Relaxed structures: SnSi11

Hydrostatic pressure was applied to SnSi11. The atoms and the lattice relaxed at each pressure.

SnSi11 (Cm), at 2 GPa, relaxed in r2SCAN (VASP):
{"group": "Cm", "cell": {"a": 10.749, "b": 3.862, "c": 12.946, "beta": 90.16}, "sites": [["Si", "2a", 0.0302, 0, 0.5809], ["Si", "2a", 0.0332, 0, 0.9241], ["Si", "2a", 0.0702, 0.5, 0.3413], ["Si", "2a", 0.0703, 0.5, 0.1612], ["Si", "2a", 0.2402, 0, 0.9606], ["Si", "2a", 0.2431, 0, 0.5449], ["Si", "2a", 0.2573, 0.5, 0.4389], ["Si", "2a", 0.2577, 0.5, 0.065], ["Si", "2a", 0.4301, 0, 0.6418], ["Si", "2a", 0.4703, 0.5, 0.0984], ["Si", "2a", 0.471, 0.5, 0.4044], ["Sn", "2a", 0.4262, 0, 0.8384]]}

SnSi11 (Cm), at 2 GPa, relaxed in PBE (VASP):
{"group": "Cm", "cell": {"a": 10.786, "b": 3.884, "c": 13.018, "beta": 90.14}, "sites": [["Si", "2a", 0.0301, 0, 0.5804], ["Si", "2a", 0.0331, 0, 0.9248], ["Si", "2a", 0.0702, 0.5, 0.1613], ["Si", "2a", 0.0702, 0.5, 0.3413], ["Si", "2a", 0.2405, 0, 0.9611], ["Si", "2a", 0.2432, 0, 0.5444], ["Si", "2a", 0.2572, 0.5, 0.4389], ["Si", "2a", 0.2575, 0.5, 0.0651], ["Si", "2a", 0.4302, 0, 0.6413], ["Si", "2a", 0.4702, 0.5, 0.0989], ["Si", "2a", 0.4711, 0.5, 0.4043], ["Sn", "2a", 0.4265, 0, 0.8383]]}

SnSi11 (Cm), at 4 GPa, relaxed in r2SCAN (VASP):
{"group": "Cm", "cell": {"a": 10.687, "b": 3.832, "c": 12.834, "beta": 90.19}, "sites": [["Si", "2a", 0.0309, 0, 0.5814], ["Si", "2a", 0.0329, 0, 0.9239], ["Si", "2a", 0.0703, 0.5, 0.1613], ["Si", "2a", 0.0705, 0.5, 0.3412], ["Si", "2a", 0.24, 0, 0.9603], ["Si", "2a", 0.2435, 0, 0.5452], ["Si", "2a", 0.2575, 0.5, 0.0655], ["Si", "2a", 0.2576, 0.5, 0.4384], ["Si", "2a", 0.4304, 0, 0.6418], ["Si", "2a", 0.4698, 0.5, 0.0988], ["Si", "2a", 0.4711, 0.5, 0.4042], ["Sn", "2a", 0.4254, 0, 0.8379]]}

SnSi11 (Cm), at 4 GPa, relaxed in PBE (VASP):
{"group": "Cm", "cell": {"a": 10.718, "b": 3.851, "c": 12.895, "beta": 90.16}, "sites": [["Si", "2a", 0.031, 0, 0.581], ["Si", "2a", 0.0327, 0, 0.9247], ["Si", "2a", 0.0701, 0.5, 0.1614], ["Si", "2a", 0.0706, 0.5, 0.3413], ["Si", "2a", 0.2402, 0, 0.9607], ["Si", "2a", 0.2437, 0, 0.5446], ["Si", "2a", 0.2572, 0.5, 0.0655], ["Si", "2a", 0.2576, 0.5, 0.4385], ["Si", "2a", 0.4306, 0, 0.6412], ["Si", "2a", 0.4695, 0.5, 0.0995], ["Si", "2a", 0.4712, 0.5, 0.404], ["Sn", "2a", 0.4256, 0, 0.8376]]}

SnSi11 (Cm), at 6 GPa, relaxed in r2SCAN (VASP):
{"group": "Cm", "cell": {"a": 10.632, "b": 3.804, "c": 12.731, "beta": 90.25}, "sites": [["Si", "2a", 0.032, 0, 0.582], ["Si", "2a", 0.0323, 0, 0.9237], ["Si", "2a", 0.0701, 0.5, 0.1613], ["Si", "2a", 0.071, 0.5, 0.3412], ["Si", "2a", 0.2394, 0, 0.9599], ["Si", "2a", 0.2442, 0, 0.5454], ["Si", "2a", 0.2571, 0.5, 0.0658], ["Si", "2a", 0.2581, 0.5, 0.4379], ["Si", "2a", 0.431, 0, 0.6418], ["Si", "2a", 0.4692, 0.5, 0.0993], ["Si", "2a", 0.4714, 0.5, 0.4041], ["Sn", "2a", 0.4243, 0, 0.8375]]}

SnSi11 (Cm), at 6 GPa, relaxed in PBE (VASP):
{"group": "Cm", "cell": {"a": 10.657, "b": 3.82, "c": 12.784, "beta": 90.19}, "sites": [["Si", "2a", 0.0319, 0, 0.9249], ["Si", "2a", 0.0322, 0, 0.5815], ["Si", "2a", 0.0698, 0.5, 0.1617], ["Si", "2a", 0.0711, 0.5, 0.3415], ["Si", "2a", 0.2396, 0, 0.9601], ["Si", "2a", 0.2445, 0, 0.5447], ["Si", "2a", 0.2566, 0.5, 0.0659], ["Si", "2a", 0.2582, 0.5, 0.4379], ["Si", "2a", 0.4313, 0, 0.6408], ["Si", "2a", 0.4686, 0.5, 0.1004], ["Si", "2a", 0.4717, 0.5, 0.4039], ["Sn", "2a", 0.4245, 0, 0.8368]]}

SnSi11 (Cm), at 8 GPa, relaxed in r2SCAN (VASP):
{"group": "Cm", "cell": {"a": 10.583, "b": 3.777, "c": 12.636, "beta": 90.34}, "sites": [["Si", "2a", 0.0309, 0, 0.9238], ["Si", "2a", 0.0338, 0, 0.5827], ["Si", "2a", 0.0695, 0.5, 0.1613], ["Si", "2a", 0.0718, 0.5, 0.3412], ["Si", "2a", 0.2382, 0, 0.9595], ["Si", "2a", 0.2455, 0, 0.5455], ["Si", "2a", 0.2561, 0.5, 0.066], ["Si", "2a", 0.2592, 0.5, 0.4373], ["Si", "2a", 0.4323, 0, 0.6417], ["Si", "2a", 0.4678, 0.5, 0.0999], ["Si", "2a", 0.4723, 0.5, 0.4041], ["Sn", "2a", 0.4226, 0, 0.837]]}

SnSi11 (Cm), at 8 GPa, relaxed in PBE (VASP):
{"group": "Cm", "cell": {"a": 10.603, "b": 3.792, "c": 12.681, "beta": 90.26}, "sites": [["Si", "2a", 0.0303, 0, 0.9252], ["Si", "2a", 0.0342, 0, 0.5822], ["Si", "2a", 0.069, 0.5, 0.1618], ["Si", "2a", 0.0721, 0.5, 0.3416], ["Si", "2a", 0.2384, 0, 0.9594], ["Si", "2a", 0.246, 0, 0.5447], ["Si", "2a", 0.2554, 0.5, 0.0661], ["Si", "2a", 0.2595, 0.5, 0.4372], ["Si", "2a", 0.4326, 0, 0.6405], ["Si", "2a", 0.4671, 0.5, 0.1013], ["Si", "2a", 0.4727, 0.5, 0.4039], ["Sn", "2a", 0.4227, 0, 0.8362]]}
